Relaxed structures: Sn3Ge5Si4

In Sn3Ge5Si4, one Sn atom in 9 (next to 3 Ge and 1 Sn) was replaced by In or Sb. All runs used one cell of 36 atoms, in which the atoms and the lattice relaxed.

Sn3Ge5Si4 (Cm), relaxed in HSE06:
{"group": "Cm", "cell": {"a": 15.276, "b": 4.093, "c": 9.808, "beta": 106.07}, "sites": [["Ge", "2a", 0.0218, 0.5, 0.1289], ["Ge", "2a", 0.0737, 0, 0.5729], ["Ge", "2a", 0.2096, 0, 0.4756], ["Ge", "2a", 0.4067, 0, 0.2671], ["Ge", "2a", 0.4563, 0, 0.8664], ["Si", "2a", 0.265, 0, 0.0874], ["Si", "2a", 0.3046, 0.5, 0.538], ["Si", "2a", 0.3715, 0.5, 0.7876], ["Si", "2a", 0.4215, 0.5, 0.4097], ["Sn", "2a", 0.0847, 0.5, 0.7375], ["Sn", "2a", 0.1307, 0, 0.1991], ["Sn", "2a", 0.2539, 0.5, 0.9299]]}

In substituting for Sn (next to 3 Ge and 1 Sn) in Sn3Ge5Si4 (Cm), 1 in 9, relaxed in r2SCAN:
36
Lattice="-2.6944 0 9.4459 7.6424 6.1158 0.0001 -7.6424 6.1158 -0.0001" pbc="T T T"
Sn 3.588 4.064 0.66
Sn -4.054 6.116 0.692
Sn 3.588 8.167 0.66
Ge 0.313 2.046 1.264
Ge 0.3 6.116 1.253
Ge 0.313 10.185 1.264
Si 1.401 4.09 2.002
Si -6.255 6.116 2.005
Si 1.401 8.142 2.002
Sn -1.996 2.068 2.49
In -1.983 6.116 2.452
Sn -1.996 10.163 2.49
Ge 5.362 6.116 4.038
Ge -2.286 4.114 4.058
Ge -2.286 8.118 4.058
Si 1.735 4.075 4.362
Si -5.902 6.116 4.364
Si 1.735 8.156 4.362
Ge 3.023 6.116 4.95
Ge -4.613 4.069 4.956
Ge -4.613 8.163 4.956
Si -0.404 4.071 5.565
Si -8.04 6.116 5.568
Si -0.404 8.161 5.565
Ge -0.557 2.041 6.928
Ge -0.548 6.116 6.915
Ge -0.557 10.191 6.928
Sn -4.163 4.089 7.561
Sn 3.488 6.116 7.555
Sn -4.163 8.142 7.561
Ge -2.681 2.045 8.236
Ge -2.656 6.116 8.236
Ge -2.681 10.186 8.236
Si -6.521 4.1 8.61
Si 1.133 6.116 8.61
Si -6.521 8.131 8.61

In substituting for Sn (next to 3 Ge and 1 Sn) in Sn3Ge5Si4 (Cm), 1 in 9, relaxed in PBEsol:
36
Lattice="-2.683 0 9.4227 7.6176 6.103 0.0022 -7.6176 6.103 -0.0022" pbc="T T T"
Sn 3.574 4.054 0.661
Sn -4.048 6.103 0.694
Sn 3.574 8.152 0.661
Ge 0.307 6.103 1.247
Ge 0.319 2.044 1.259
Ge 0.319 10.163 1.259
Si 1.397 4.082 2.006
Si -6.24 6.103 2.009
Si 1.397 8.124 2.006
In -1.972 6.103 2.434
Sn -1.986 2.069 2.482
Sn -1.986 10.137 2.482
Ge -2.282 4.116 4.044
Ge 5.341 6.103 4.026
Ge -2.282 8.091 4.044
Si 1.728 4.067 4.358
Si -5.885 6.103 4.359
Si 1.728 8.139 4.358
Ge -4.603 4.061 4.946
Ge 3.009 6.103 4.941
Ge -4.603 8.145 4.946
Si -0.401 4.062 5.547
Si -8.016 6.103 5.549
Si -0.401 8.144 5.547
Ge -0.55 2.037 6.903
Ge -0.535 6.103 6.89
Ge -0.55 10.169 6.903
Sn -4.147 4.083 7.547
Sn 3.48 6.103 7.541
Sn -4.147 8.123 7.547
Ge -2.665 2.042 8.214
Ge -2.635 6.103 8.211
Ge -2.665 10.164 8.214
Si -6.499 4.094 8.59
Si 1.132 6.103 8.594
Si -6.499 8.112 8.59

In substituting for Sn (next to 3 Ge and 1 Sn) in Sn3Ge5Si4 (Cm), 1 in 9, relaxed in HSE06:
36
Lattice="-2.7059 0 9.4697 7.6432 6.1077 -0.009 -7.6432 6.1077 0.009" pbc="T T T"
Sn 3.584 4.059 0.661
Sn -4.066 6.108 0.705
Sn 3.584 8.156 0.661
Ge 0.296 6.108 1.246
Ge 0.308 2.045 1.263
Ge 0.308 10.171 1.263
Si 1.404 4.085 2.007
Si -6.258 6.108 2.024
Si 1.404 8.131 2.007
Sn -1.997 2.068 2.493
In -1.981 6.108 2.451
Sn -1.997 10.148 2.493
Ge 5.355 6.108 4.039
Ge -2.296 4.11 4.071
Ge -2.296 8.105 4.071
Si 1.725 4.071 4.366
Si -5.913 6.108 4.383
Si 1.725 8.145 4.366
Ge -4.62 4.063 4.98
Ge 3.019 6.108 4.962
Ge -4.62 8.153 4.98
Si -0.405 4.065 5.571
Si -8.046 6.108 5.587
Si -0.405 8.15 5.571
Ge -0.562 2.039 6.944
Ge -0.549 6.108 6.927
Ge -0.562 10.177 6.944
Sn -4.179 4.085 7.585
Sn 3.474 6.108 7.568
Sn -4.179 8.13 7.585
Ge -2.686 2.043 8.256
Ge -2.656 6.108 8.251
Ge -2.686 10.173 8.256
Si -6.528 4.097 8.644
Si 1.127 6.108 8.632
Si -6.528 8.119 8.644

Sb substituting for Sn (next to 3 Ge and 1 Sn) in Sn3Ge5Si4 (Cm), 1 in 9, relaxed in r2SCAN:
36
Lattice="-2.6989 0 9.4326 7.6399 6.1588 -0.0043 -7.6399 6.1588 0.0043" pbc="T T T"
Sn -4.106 6.159 0.631
Sn 3.548 4.118 0.665
Sn 3.548 8.199 0.665
Ge 0.316 2.046 1.256
Ge 0.348 6.159 1.255
Ge 0.316 10.271 1.256
Si 1.373 4.093 2.04
Si -6.259 6.159 2.045
Si 1.373 8.225 2.04
Sn -1.998 2.032 2.467
Sb -1.999 6.159 2.5
Sn -1.998 10.285 2.467
Ge -2.288 4.066 4.063
Ge 5.358 6.159 4.054
Ge -2.288 8.251 4.063
Si 1.74 4.114 4.372
Si -5.908 6.159 4.379
Si 1.74 8.204 4.372
Ge -4.642 4.111 4.944
Ge 3.016 6.159 4.941
Ge -4.642 8.207 4.944
Si -0.373 4.119 5.556
Si -8.027 6.159 5.558
Si -0.373 8.199 5.556
Ge -0.552 2.05 6.89
Ge -0.553 6.159 6.902
Ge -0.552 10.268 6.89
Sn -4.141 4.095 7.538
Sn 3.49 6.159 7.536
Sn -4.141 8.223 7.538
Ge -2.671 2.046 8.211
Ge -2.689 6.159 8.205
Ge -2.671 10.272 8.211
Si -6.501 4.082 8.592
Si 1.13 6.159 8.591
Si -6.501 8.236 8.592

Sb substituting for Sn (next to 3 Ge and 1 Sn) in Sn3Ge5Si4 (Cm), 1 in 9, relaxed in PBEsol:
36
Lattice="-2.6798 0 9.4082 7.6054 6.154 0.0013 -7.6054 6.154 -0.0013" pbc="T T T"
Sn -4.088 6.154 0.625
Sn 3.519 4.117 0.666
Sn 3.519 8.191 0.666
Ge 0.33 2.043 1.249
Ge 0.33 10.265 1.249
Ge 0.361 6.154 1.254
Si 1.358 4.089 2.048
Si -6.232 6.154 2.041
Si 1.358 8.219 2.048
Sn -1.987 2.028 2.448
Sn -1.987 10.28 2.448
Sb -1.988 6.154 2.489
Ge -2.28 4.058 4.046
Ge 5.334 6.154 4.045
Ge -2.28 8.25 4.046
Si 1.735 4.111 4.37
Si -5.877 6.154 4.369
Si 1.735 8.197 4.37
Ge -4.626 4.106 4.931
Ge 2.999 6.154 4.933
Ge -4.626 8.202 4.931
Si -0.372 4.115 5.541
Si -7.987 6.154 5.537
Si -0.372 8.193 5.541
Ge -0.535 2.048 6.866
Ge -0.544 6.154 6.878
Ge -0.535 10.26 6.866
Sn -4.112 4.09 7.52
Sn 3.482 6.154 7.526
Sn -4.112 8.218 7.52
Ge -2.643 2.043 8.188
Ge -2.667 6.154 8.188
Ge -2.643 10.265 8.188
Si -6.464 4.076 8.571
Si 1.128 6.154 8.573
Si -6.464 8.232 8.571

Sb substituting for Sn (next to 3 Ge and 1 Sn) in Sn3Ge5Si4 (Cm), 1 in 9, relaxed in HSE06:
36
Lattice="-2.7081 0 9.4225 7.6395 6.1618 -0.0119 -7.6395 6.1618 0.0119" pbc="T T T"
Sn -4.098 6.162 0.636
Sn 3.549 4.12 0.661
Sn 3.549 8.204 0.661
Ge 0.343 6.162 1.25
Ge 0.312 2.046 1.252
Ge 0.312 10.277 1.252
Si 1.37 4.094 2.025
Si -6.255 6.162 2.035
Si 1.37 8.23 2.025
Sn -2 2.035 2.464
Sb -2.002 6.162 2.498
Sn -2 10.288 2.464
Ge 5.355 6.162 4.039
Ge -2.287 4.07 4.058
Ge -2.287 8.254 4.058
Si 1.737 4.115 4.361
Si -5.909 6.162 4.374
Si 1.737 8.209 4.361
Ge -4.649 4.112 4.94
Ge 3.008 6.162 4.929
Ge -4.649 8.211 4.94
Si -0.371 4.119 5.56
Si -8.024 6.162 5.566
Si -0.371 8.204 5.56
Ge -0.556 2.051 6.883
Ge -0.56 6.162 6.895
Ge -0.556 10.273 6.883
Sn -4.159 4.096 7.539
Sn 3.473 6.162 7.528
Sn -4.159 8.228 7.539
Ge -2.682 2.047 8.199
Ge -2.704 6.162 8.193
Ge -2.682 10.277 8.199
Si -6.51 4.085 8.597
Si 1.119 6.162 8.587
Si -6.51 8.239 8.597
